Relaxed structures: Zr2NbWC4

A uniaxial stress strained Zr2NbWC4 along [100]. Positive strain is tensile. Indices refer to the conventional cell of the ordered crystal (C2/m). The atoms and the rest of the lattice relaxed, so that the only stress is the imposed one.

Zr2NbWC4 (C2/m), relaxed in r2SCAN (VASP):
{"group": "C2/m", "cell": {"a": 10.724, "b": 3.211, "c": 5.557, "beta": 99.93}, "sites": [["C", "4i", 0.1169, 0.5, 0.377], ["C", "4i", 0.1183, 0, 0.8683], ["Nb", "2b", 0, 0.5, 0], ["W", "2c", 0, 0, 0.5], ["Zr", "4i", 0.2486, 0, 0.2497]]}

Zr2NbWC4 (C2/m), relaxed in PBEsol (VASP):
{"group": "C2/m", "cell": {"a": 10.649, "b": 3.187, "c": 5.516, "beta": 99.93}, "sites": [["C", "4i", 0.1168, 0.5, 0.3767], ["C", "4i", 0.1182, 0, 0.8684], ["Nb", "2b", 0, 0.5, 0], ["W", "2c", 0, 0, 0.5], ["Zr", "4i", 0.2485, 0, 0.2496]]}

Zr2NbWC4 (C2/m), -2.4% uniaxial strain along [100], relaxed in r2SCAN (VASP):
{"group": "C2/m", "cell": {"a": 10.466, "b": 3.234, "c": 5.583, "beta": 99.75}, "sites": [["C", "4i", 0.117, 0.5, 0.3768], ["C", "4i", 0.1182, 0, 0.8682], ["Nb", "2b", 0, 0.5, 0], ["W", "2c", 0, 0, 0.5], ["Zr", "4i", 0.2485, 0, 0.2501]]}

Zr2NbWC4 (C2/m), -2.4% uniaxial strain along [100], relaxed in PBEsol (VASP):
{"group": "C2/m", "cell": {"a": 10.393, "b": 3.212, "c": 5.542, "beta": 99.77}, "sites": [["C", "4i", 0.117, 0.5, 0.3766], ["C", "4i", 0.1181, 0, 0.8683], ["Nb", "2b", 0, 0.5, 0], ["W", "2c", 0, 0, 0.5], ["Zr", "4i", 0.2485, 0, 0.25]]}

Zr2NbWC4 (C2/m), -1.2% uniaxial strain along [100], relaxed in r2SCAN (VASP):
{"group": "C2/m", "cell": {"a": 10.594, "b": 3.222, "c": 5.569, "beta": 99.83}, "sites": [["C", "4i", 0.117, 0.5, 0.3769], ["C", "4i", 0.1183, 0, 0.8683], ["Nb", "2b", 0, 0.5, 0], ["W", "2c", 0, 0, 0.5], ["Zr", "4i", 0.2486, 0, 0.2499]]}

Zr2NbWC4 (C2/m), -1.2% uniaxial strain along [100], relaxed in PBEsol (VASP):
{"group": "C2/m", "cell": {"a": 10.521, "b": 3.199, "c": 5.528, "beta": 99.84}, "sites": [["C", "4i", 0.1169, 0.5, 0.3767], ["C", "4i", 0.1182, 0, 0.8683], ["Nb", "2b", 0, 0.5, 0], ["W", "2c", 0, 0, 0.5], ["Zr", "4i", 0.2485, 0, 0.2498]]}

Zr2NbWC4 (C2/m), +1.2% uniaxial strain along [100], relaxed in r2SCAN (VASP):
{"group": "C2/m", "cell": {"a": 10.852, "b": 3.2, "c": 5.547, "beta": 100.05}, "sites": [["C", "4i", 0.1168, 0.5, 0.377], ["C", "4i", 0.1183, 0, 0.8684], ["Nb", "2b", 0, 0.5, 0], ["W", "2c", 0, 0, 0.5], ["Zr", "4i", 0.2486, 0, 0.2495]]}

Zr2NbWC4 (C2/m), +1.2% uniaxial strain along [100], relaxed in PBEsol (VASP):
{"group": "C2/m", "cell": {"a": 10.777, "b": 3.176, "c": 5.505, "beta": 100.04}, "sites": [["C", "4i", 0.1167, 0.5, 0.3768], ["C", "4i", 0.1182, 0, 0.8685], ["Nb", "2b", 0, 0.5, 0], ["W", "2c", 0, 0, 0.5], ["Zr", "4i", 0.2485, 0, 0.2495]]}

Zr2NbWC4 (C2/m), +2.4% uniaxial strain along [100], relaxed in r2SCAN (VASP):
{"group": "C2/m", "cell": {"a": 10.98, "b": 3.19, "c": 5.537, "beta": 100.19}, "sites": [["C", "4i", 0.1166, 0.5, 0.3771], ["C", "4i", 0.1183, 0, 0.8684], ["Nb", "2b", 0, 0.5, 0], ["W", "2c", 0, 0, 0.5], ["Zr", "4i", 0.2486, 0, 0.2493]]}

Zr2NbWC4 (C2/m), +2.4% uniaxial strain along [100], relaxed in PBEsol (VASP):
{"group": "C2/m", "cell": {"a": 10.905, "b": 3.165, "c": 5.495, "beta": 100.17}, "sites": [["C", "4i", 0.1166, 0.5, 0.3769], ["C", "4i", 0.1182, 0, 0.8685], ["Nb", "2b", 0, 0.5, 0], ["W", "2c", 0, 0, 0.5], ["Zr", "4i", 0.2485, 0, 0.2493]]}

Zr2NbWC4 (C2/m), +2.4% uniaxial strain along [100], other dimensions held, relaxed in r2SCAN (VASP):
{"group": "C2/m", "cell": {"a": 10.98, "b": 3.211, "c": 5.561, "beta": 100.16}, "sites": [["C", "4i", 0.1166, 0.5, 0.3771], ["C", "4i", 0.1182, 0, 0.8683], ["Nb", "2b", 0, 0.5, 0], ["W", "2c", 0, 0, 0.5], ["Zr", "4i", 0.2486, 0, 0.2494]]}

Zr2NbWC4 (C2/m), +2.4% uniaxial strain along [100], other dimensions held, relaxed in PBEsol (VASP):
{"group": "C2/m", "cell": {"a": 10.905, "b": 3.187, "c": 5.52, "beta": 100.16}, "sites": [["C", "4i", 0.1165, 0.5, 0.3769], ["C", "4i", 0.1181, 0, 0.8684], ["Nb", "2b", 0, 0.5, 0], ["W", "2c", 0, 0, 0.5], ["Zr", "4i", 0.2485, 0, 0.2494]]}
